Relaxed structures: Cd3ZnSTe3

In Cd3ZnSTe3, every Cd atom was replaced by Mg or Hg. Each began in the structure of Cd3ZnSTe3, and the atoms and the lattice relaxed within its symmetry.

Cd3ZnSTe3 (R3m), relaxed in r2SCAN+D4 (our DFT code):
{"group": "R3m", "cell": {"a": 4.413, "c": 43.48}, "sites": [["Cd", "3a", 0, 0, 0.254], ["Cd", "3a", 0, 0, 0.7513], ["Cd", "3a", 0, 0, 0.9942], ["S", "3a", 0, 0, 0.3122], ["Te", "3a", 0, 0, 0.0591], ["Te", "3a", 0, 0, 0.562], ["Te", "3a", 0, 0, 0.8159], ["Zn", "3a", 0, 0, 0.5014]]}

Mg3ZnSTe3 (R3m), relaxed in r2SCAN (our DFT code):
{"group": "R3m", "cell": {"a": 4.36, "c": 43.012}, "sites": [["Mg", "3a", 0, 0, 0.2553], ["Mg", "3a", 0, 0, 0.75], ["Mg", "3a", 0, 0, 0.9934], ["S", "3a", 0, 0, 0.3122], ["Te", "3a", 0, 0, 0.0583], ["Te", "3a", 0, 0, 0.5637], ["Te", "3a", 0, 0, 0.8151], ["Zn", "3a", 0, 0, 0.5021]]}

Mg3ZnSTe3 (R3m), relaxed in PBEsol (our DFT code):
{"group": "R3m", "cell": {"a": 4.335, "c": 42.847}, "sites": [["Mg", "3a", 0, 0, 0.0068], ["Mg", "3a", 0, 0, 0.2498], ["Mg", "3a", 0, 0, 0.7446], ["S", "3a", 0, 0, 0.6876], ["Te", "3a", 0, 0, 0.1846], ["Te", "3a", 0, 0, 0.4367], ["Te", "3a", 0, 0, 0.9419], ["Zn", "3a", 0, 0, 0.498]]}

Mg3ZnSTe3 (R3m), relaxed in r2SCAN+D4 (our DFT code):
{"group": "R3m", "cell": {"a": 4.342, "c": 42.859}, "sites": [["Mg", "3a", 0, 0, 0.2554], ["Mg", "3a", 0, 0, 0.75], ["Mg", "3a", 0, 0, 0.9934], ["S", "3a", 0, 0, 0.3123], ["Te", "3a", 0, 0, 0.0582], ["Te", "3a", 0, 0, 0.5636], ["Te", "3a", 0, 0, 0.8151], ["Zn", "3a", 0, 0, 0.5021]]}

Hg3ZnSTe3 (R3m), relaxed in r2SCAN+D4 (our DFT code):
{"group": "R3m", "cell": {"a": 4.433, "c": 43.549}, "sites": [["Hg", "3a", 0, 0, 0.2536], ["Hg", "3a", 0, 0, 0.7518], ["Hg", "3a", 0, 0, 0.9945], ["S", "3a", 0, 0, 0.3118], ["Te", "3a", 0, 0, 0.0594], ["Te", "3a", 0, 0, 0.5616], ["Te", "3a", 0, 0, 0.8162], ["Zn", "3a", 0, 0, 0.5012]]}

Hg3ZnSTe3 (R3m), relaxed in LDA (CP2K):
{"group": "R3m", "cell": {"a": 4.383, "c": 43.08}, "sites": [["Hg", "3a", 0, 0, 0.2539], ["Hg", "3a", 0, 0, 0.7517], ["Hg", "3a", 0, 0, 0.994], ["S", "3a", 0, 0, 0.3121], ["Te", "3a", 0, 0, 0.0592], ["Te", "3a", 0, 0, 0.5616], ["Te", "3a", 0, 0, 0.8162], ["Zn", "3a", 0, 0, 0.5012]]}

Mg3ZnSTe3 (R3m), held on the lattice of Cd3ZnSTe3, relaxed in r2SCAN (our DFT code):
{"group": "R3m", "cell": {"a": 4.433, "c": 43.65}, "sites": [["Mg", "3a", 0, 0, 0.2551], ["Mg", "3a", 0, 0, 0.7499], ["Mg", "3a", 0, 0, 0.9935], ["S", "3a", 0, 0, 0.3118], ["Te", "3a", 0, 0, 0.0585], ["Te", "3a", 0, 0, 0.5637], ["Te", "3a", 0, 0, 0.8152], ["Zn", "3a", 0, 0, 0.5022]]}

Mg3ZnSTe3 (R3m), held on the lattice of Cd3ZnSTe3, relaxed in PBEsol (our DFT code):
{"group": "R3m", "cell": {"a": 4.391, "c": 43.225}, "sites": [["Mg", "3a", 0, 0, 0.2551], ["Mg", "3a", 0, 0, 0.7501], ["Mg", "3a", 0, 0, 0.9933], ["S", "3a", 0, 0, 0.3121], ["Te", "3a", 0, 0, 0.0584], ["Te", "3a", 0, 0, 0.5634], ["Te", "3a", 0, 0, 0.8155], ["Zn", "3a", 0, 0, 0.5021]]}

Mg3ZnSTe3 (R3m), held on the lattice of Cd3ZnSTe3, relaxed in r2SCAN+D4 (our DFT code):
{"group": "R3m", "cell": {"a": 4.413, "c": 43.48}, "sites": [["Mg", "3a", 0, 0, 0.2551], ["Mg", "3a", 0, 0, 0.7499], ["Mg", "3a", 0, 0, 0.9935], ["S", "3a", 0, 0, 0.3119], ["Te", "3a", 0, 0, 0.0585], ["Te", "3a", 0, 0, 0.5637], ["Te", "3a", 0, 0, 0.8152], ["Zn", "3a", 0, 0, 0.5022]]}
